Relaxed structures: PdS2

Films of PdS2 with (010) faces were cut to different thicknesses. Each has the bulk's composition, and bare surfaces. The in-plane lattice was held at the bulk's, and all atoms relaxed.

The (010) surface of PdS2 (Pbca), 8.4 Å film, relaxed in PBEsol (GPAW):
18
Lattice="7.3966 0 0 0 5.4664 0 0 0 19.7977" pbc="T T F"
S 2.809 2.008 6.327
S 0.89 4.741 6.327
Pd 0.685 2.641 7.182
Pd 3.013 5.374 7.182
S 7.219 0.55 7.619
S 3.876 3.284 7.619
S 3.052 0.594 9.371
S 0.646 3.327 9.371
Pd 0 0 9.899
Pd 3.698 2.733 9.899
S 6.75 2.139 10.426
S 4.344 4.873 10.426
S 3.52 2.183 12.179
S 0.178 4.916 12.179
Pd 4.384 0.092 12.615
Pd 6.711 2.825 12.615
S 6.507 0.726 13.471
S 4.588 3.459 13.471

The (010) surface of PdS2 (Pbca), 11.2 Å film, relaxed in PBEsol (GPAW):
24
Lattice="7.3966 0 0 0 5.4664 0 0 0 22.5875" pbc="T T F"
S 2.781 2.047 6.329
S 0.918 4.78 6.329
Pd 0.669 2.674 7.17
Pd 3.03 5.407 7.17
S 7.183 0.585 7.582
S 3.912 3.319 7.582
S 3.149 0.642 9.337
S 0.549 3.375 9.337
Pd 7.378 0.053 9.866
Pd 3.717 2.786 9.866
S 6.755 2.199 10.553
S 4.34 4.932 10.553
S 3.056 2.199 12.035
S 0.642 4.932 12.035
Pd 3.68 0.053 12.722
Pd 0.018 2.786 12.722
S 6.848 0.642 13.251
S 4.247 3.375 13.251
S 3.485 0.585 15.006
S 0.214 3.319 15.006
Pd 4.367 2.674 15.417
Pd 6.728 5.407 15.417
S 6.479 2.047 16.259
S 4.616 4.78 16.259
